Relaxed structures: KIn2TiCl6

A uniaxial stress strained KIn2TiCl6 along [1-100]. Positive strain is tensile. Indices refer to the conventional cell of the ordered crystal (R3). The atoms and the rest of the lattice relaxed, so that the only stress is the imposed one.

KIn2TiCl6 (R3), -1% uniaxial strain along [1-100], spin-polarized, relaxed in PBEsol (VASP):
10
Lattice="2.1487 3.7542 6.0272 -4.2233 -0.0001 6.0011 2.1498 -3.7562 6.0281" pbc="T T T"
In 0.034 -0.01 5.033
K 2.142 -3.751 6.047
Cl 1.569 -1.163 7.436
Cl 0.252 1.885 7.409
Cl -1.738 -0.779 7.457
Ti 0.032 -0.003 8.912
Cl -0.323 -1.964 10.236
Cl 1.937 0.679 10.201
Cl -1.475 1.333 10.214
In 0.058 0.008 14.214

KIn2TiCl6 (R3), -2% uniaxial strain along [1-100], spin-polarized, relaxed in PBEsol (VASP):
10
Lattice="2.1103 3.7299 6.0156 -4.155 0.0116 5.9874 2.1952 -3.8461 6.0574" pbc="T T T"
In 0.057 -0.06 5.033
K 2.187 -3.831 6.073
Cl 1.573 -1.215 7.408
Cl 0.268 1.829 7.408
Cl -1.737 -0.831 7.503
Ti 0.063 -0.053 8.915
Cl -0.25 -2.017 10.241
Cl 1.993 0.62 10.178
Cl -1.412 1.287 10.243
In 0.129 -0.044 14.204

KIn2TiCl6 (R3), -3% uniaxial strain along [1-100], spin-polarized, relaxed in PBEsol (VASP):
10
Lattice="2.0959 3.745 6.0366 -4.0944 0.016 5.9953 2.2025 -3.8855 6.0864" pbc="T T T"
In 0.081 -0.078 5.053
K 2.189 -3.866 6.097
Cl 1.584 -1.241 7.432
Cl 0.288 1.802 7.418
Cl -1.731 -0.848 7.558
Ti 0.085 -0.064 8.942
Cl 2.022 0.616 10.192
Cl -0.21 -2.019 10.283
Cl -1.371 1.295 10.275
In 0.182 -0.043 14.245

KIn2TiCl6 (R3), -3% uniaxial strain along [1-100], other dimensions held, spin-polarized, relaxed in PBEsol (VASP):
10
Lattice="2.0813 3.7163 6.0308 -4.1625 0 6.0308 2.0813 -3.7163 6.0308" pbc="T T T"
In 0.01 -0.011 5.031
Cl 0.239 1.862 7.416
Cl 1.512 -1.199 7.481
Cl -1.769 -0.772 7.493
Ti -0.007 -0.003 8.929
Cl 1.885 0.694 10.204
Cl -1.5 1.35 10.226
Cl -0.368 -1.93 10.291
K 4.146 0.006 12.056
In 0.014 0.005 14.228
